Relaxed structures: AlBNAs

Hydrostatic pressure was applied to AlBNAs. The atoms and the lattice relaxed at each pressure.

AlBNAs (Pmm2), at 4 GPa, relaxed in PBEsol (VASP):
{"group": "Pmm2", "cell": {"a": 2.689, "b": 3.554, "c": 4.952}, "sites": [["Al", "1a", 0, 0, 0.883], ["As", "1c", 0.5, 0, 0.3219], ["B", "1d", 0.5, 0.5, 0.5677], ["N", "1b", 0, 0.5, 0.7274]]}

AlBNAs (Pmm2), at 8 GPa, relaxed in PBEsol (VASP):
{"group": "Pmm2", "cell": {"a": 2.674, "b": 3.535, "c": 4.879}, "sites": [["Al", "1a", 0, 0, 0.8829], ["As", "1c", 0.5, 0, 0.3213], ["B", "1d", 0.5, 0.5, 0.5666], ["N", "1b", 0, 0.5, 0.7291]]}

AlBNAs (Pmm2), at 12 GPa, relaxed in PBEsol (VASP):
{"group": "Pmm2", "cell": {"a": 2.661, "b": 3.52, "c": 4.812}, "sites": [["Al", "1a", 0, 0, 0.8825], ["As", "1c", 0.5, 0, 0.3209], ["B", "1d", 0.5, 0.5, 0.5658], ["N", "1b", 0, 0.5, 0.7308]]}
